KOsCa2O6 (Fm-3m)

This crystal was modelled from LiOsPb2O6 (Fm-3m; itself made from Ba2LiOsO6 by substitution) by replacing Pb by Ca, then replacing Li by K.

Structure relaxed by PBE in the program VASP. Relaxed separately: the machine-learned potential MACE-MPA-0, r2SCAN (our DFT code) and rVV10 (our DFT code).

Computing times, on virtual CPUs of a shared Intel Xeon (Granite Rapids) server
Method | k-points | One run
PBE (VASP) | 7×7×7 | not given
rVV10 (our DFT code) | 7×7×7 | 38 s on 1 CPU
r2SCAN (our DFT code) | 7×7×7 | 2 min on 1 CPU
MACE-MPA-0 | n/a | under 1 s on 1 CPU
One run is the wall time to compute the 10-atom cell from scratch, at fixed geometry with those k-points, plus any analysis of its bands, orbitals and charges, which differs between methods.

A machine-learned potential finds that this structure, once disturbed, distorts and gains at least 363 meV per atom. The density of states is a broadened average over interpolated bands, and can be 20% or more from the value at the Fermi level itself. PBE often misses the gap of magnetic compounds like this one. The spins were started parallel, and another order may lie lower.

data_KOsCa2O6
_symmetry_space_group_name_H-M 'Fm-3m'
_symmetry_Int_Tables_number 225
_cell_length_a 8.493
_cell_length_b 8.493
_cell_length_c 8.493
_cell_angle_alpha 90
_cell_angle_beta 90
_cell_angle_gamma 90
loop_
_atom_site_label
_atom_site_fract_x
_atom_site_fract_y
_atom_site_fract_z
K1 0 0 0.5
O1 0 0 0.2218
Os1 0 0 0
Ca1 0.25 0.25 0.25

Formation energy (eV/atom): PBE gives −1.575, MACE-MPA-0 gives −1.731, r2SCAN gives −1.745, rVV10 gives −1.795
Spin moment per atom (μB): PBE gives 0.06, r2SCAN gives 0.10, rVV10 gives 0.05
Volume per atom (Å³): PBE gives 15.32, MACE-MPA-0 gives 15.31, r2SCAN gives 14.77, rVV10 gives 15.08
Density of states at E_F (states/eV per atom): PBE gives 0.47, r2SCAN gives 0.35, rVV10 gives 0.47

It has no band gap in PBE, and the states at the Fermi level are mainly Os d and O p.

At 0 K, MACE-MPA-0 finds it unstable, with imaginary vibration at the zone centre (down to 254i cm⁻¹).